Relaxed structures: CoPt5Cu4

Films of CoPt5Cu4 were cut with (110) or (101) faces. Each has the bulk's composition, and bare surfaces. Indices refer to the conventional cell of the ordered crystal (P4/mmm). On the tetragonal axes of the simpler crystal in which Co and Cu aren't told apart, (110) is of the type {110} and (101) is of the type {501}. The in-plane lattice was held at the bulk's, and all atoms relaxed.

The (110) surface of CoPt5Cu4 (P4/mmm), 7.7 Å film, spin-polarized, relaxed in PBEsol:
40
Lattice="17.8422 0 0 0 3.8473 0 0 0 18.7709" pbc="T T F"
Pt 5.36 0 6.536
Pt 8.921 0 6.543
Pt 12.482 0 6.536
Cu 3.566 1.924 6.522
Cu 7.141 1.924 6.529
Cu 10.701 1.924 6.529
Cu 14.276 1.924 6.522
Pt 1.76 0 6.552
Pt 16.082 0 6.552
Co 0 1.924 6.659
Co 0 0 8.358
Cu 3.575 0 8.402
Cu 7.131 0 8.417
Cu 10.711 0 8.417
Cu 14.267 0 8.402
Pt 1.762 1.924 8.447
Pt 5.341 1.924 8.425
Pt 8.921 1.924 8.431
Pt 12.501 1.924 8.425
Pt 16.08 1.924 8.447
Pt 1.762 0 10.324
Pt 5.341 0 10.346
Pt 8.921 0 10.34
Pt 12.501 0 10.346
Pt 16.08 0 10.324
Co 0 1.924 10.413
Cu 3.575 1.924 10.369
Cu 7.131 1.924 10.354
Cu 10.711 1.924 10.354
Cu 14.267 1.924 10.369
Co 0 0 12.112
Cu 3.566 0 12.249
Cu 7.141 0 12.242
Cu 10.701 0 12.242
Cu 14.276 0 12.249
Pt 1.76 1.924 12.219
Pt 5.36 1.924 12.235
Pt 8.921 1.924 12.227
Pt 12.482 1.924 12.235
Pt 16.082 1.924 12.219

The (110) surface of CoPt5Cu4 (P4/mmm), 7.7 Å film, spin-polarized, relaxed in r2SCAN:
40
Lattice="17.9624 0 0 0 3.8717 0 0 0 18.7709" pbc="T T F"
Pt 1.761 0 6.521
Pt 5.401 0 6.521
Pt 8.981 0 6.538
Pt 12.561 0 6.521
Pt 16.201 0 6.521
Cu 3.596 1.936 6.496
Cu 7.187 1.936 6.534
Cu 10.776 1.936 6.534
Cu 14.366 1.936 6.496
Co 0 1.936 6.57
Co 0 0 8.422
Cu 3.596 0 8.373
Cu 7.174 0 8.417
Cu 10.788 0 8.417
Cu 14.366 0 8.373
Pt 1.795 1.936 8.428
Pt 5.363 1.936 8.425
Pt 8.981 1.936 8.432
Pt 12.6 1.936 8.425
Pt 16.167 1.936 8.428
Pt 1.795 0 10.343
Pt 5.363 0 10.346
Pt 8.981 0 10.339
Pt 12.6 0 10.346
Pt 16.167 0 10.343
Co 0 1.936 10.349
Cu 3.596 1.936 10.398
Cu 7.174 1.936 10.354
Cu 10.788 1.936 10.354
Cu 14.366 1.936 10.398
Co 0 0 12.201
Cu 7.187 0 12.237
Cu 10.776 0 12.237
Pt 1.761 1.936 12.25
Pt 5.401 1.936 12.25
Pt 8.981 1.936 12.233
Pt 12.561 1.936 12.25
Pt 16.201 1.936 12.25
Cu 3.596 0 12.275
Cu 14.366 0 12.275

The (101) surface of CoPt5Cu4 (P4/mmm), 10.8 Å film, spin-polarized, relaxed in PBEsol (doubtful: the cells may differ in a second way, such as a distortion that only some of them made, so their differences needn't come from the stated change):
40
Lattice="18.0484 0 0 0 2.7204 0 0 0 23.2317" pbc="T T F"
Cu 10.476 0 6.558
Pt 1.856 1.36 6.894
Pt 4.653 1.36 7.029
Cu 14.145 0 7.206
Pt 8.49 1.36 7.365
Co 17.89 0 7.792
Pt 12.116 1.36 7.939
Cu 6.47 0 8.218
Pt 15.872 1.36 8.534
Cu 3.262 0 8.639
Cu 10.003 0 9.017
Pt 1.216 1.36 9.455
Cu 13.682 0 9.621
Pt 5 1.36 9.98
Pt 7.885 1.36 10.037
Co 17.25 0 10.305
Pt 11.602 1.36 10.601
Cu 2.854 0 11.067
Pt 15.277 1.36 11.213
Cu 9.552 0 11.522
Cu 6.446 0 11.71
Pt 0.721 1.36 12.018
Cu 13.144 0 12.165
Pt 4.396 1.36 12.631
Co 16.796 0 12.927
Pt 8.113 1.36 13.195
Pt 10.998 1.36 13.251
Cu 2.316 0 13.611
Pt 14.782 1.36 13.776
Cu 5.995 0 14.215
Cu 12.736 0 14.593
Pt 0.126 1.36 14.698
Cu 9.528 0 15.014
Pt 3.882 1.36 15.293
Co 16.156 0 15.44
Pt 7.508 1.36 15.867
Cu 1.853 0 16.025
Pt 11.345 1.36 16.203
Pt 14.143 1.36 16.338
Cu 5.522 0 16.674
